Relaxed structures: RbAu4In6

The amount of Cu in RbAu4In6 was varied, by putting it in place of one Au atom (9-fold site) in cells of 22 and 11 atoms. In each cell the atoms and the lattice relaxed.

RbAu4In6 (P-6m2), relaxed in r2SCAN (VASP):
{"group": "P-6m2", "cell": {"a": 8.19, "c": 4.48}, "sites": [["Au", "1c", "1/3", "2/3", 0], ["Au", "3k", 0.4105, 0.2052, 0.5], ["In", "3j", 0.5346, 0.0692, 0], ["In", "3k", 0.1975, 0.395, 0.5], ["Rb", "1a", 0, 0, 0]]}

RbAu4In6 (P-6m2), relaxed in PBEsol (Quantum ESPRESSO):
{"group": "P-6m2", "cell": {"a": 8.093, "c": 4.45}, "sites": [["Au", "1c", "1/3", "2/3", 0], ["Au", "3k", 0.4147, 0.2073, 0.5], ["In", "3j", 0.5343, 0.0686, 0], ["In", "3k", 0.1965, 0.3931, 0.5], ["Rb", "1a", 0, 0, 0]]}

Cu substituting for Au (9-fold site) in RbAu4In6 (P-6m2), 12.5% Cu, relaxed in r2SCAN (VASP):
{"group": "P-6m2", "cell": {"a": 8.149, "c": 8.919}, "sites": [["Au", "1b", 0, 0, 0.5], ["Au", "6n", 0.0763, 0.5382, 0.2497], ["Cu", "1a", 0, 0, 0], ["In", "3j", 0.1973, 0.3946, 0], ["In", "3k", 0.2009, 0.4018, 0.5], ["In", "6n", 0.2668, 0.1334, 0.2431], ["Rb", "1e", "2/3", "1/3", 0], ["Rb", "1f", "2/3", "1/3", 0.5]]}

Cu substituting for Au (9-fold site) in RbAu4In6 (P-6m2), 12.5% Cu, relaxed in PBEsol (Quantum ESPRESSO):
{"group": "P-6m2", "cell": {"a": 8.049, "c": 8.863}, "sites": [["Au", "1b", 0, 0, 0.5], ["Au", "6n", 0.0809, 0.5405, 0.2493], ["Cu", "1a", 0, 0, 0], ["In", "3j", 0.1967, 0.3934, 0], ["In", "3k", 0.2007, 0.4013, 0.5], ["In", "6n", 0.2692, 0.1346, 0.2435], ["Rb", "1e", "2/3", "1/3", 0], ["Rb", "1f", "2/3", "1/3", 0.5]]}

Cu substituting for Au (9-fold site) in RbAu4In6 (P-6m2), 25% Cu, relaxed in r2SCAN (VASP):
{"group": "P-6m2", "cell": {"a": 8.125, "c": 4.415}, "sites": [["Au", "3k", 0.2051, 0.4101, 0.5], ["Cu", "1e", "2/3", "1/3", 0], ["In", "3j", 0.0584, 0.5292, 0], ["In", "3k", 0.4033, 0.2016, 0.5], ["Rb", "1a", 0, 0, 0]]}

Cu substituting for Au (9-fold site) in RbAu4In6 (P-6m2), 25% Cu, relaxed in PBEsol (Quantum ESPRESSO):
{"group": "P-6m2", "cell": {"a": 7.993, "c": 4.43}, "sites": [["Au", "3k", 0.415, 0.2075, 0.5], ["Cu", "1c", "1/3", "2/3", 0], ["In", "3j", 0.5293, 0.0586, 0], ["In", "3k", 0.2002, 0.4003, 0.5], ["Rb", "1a", 0, 0, 0]]}
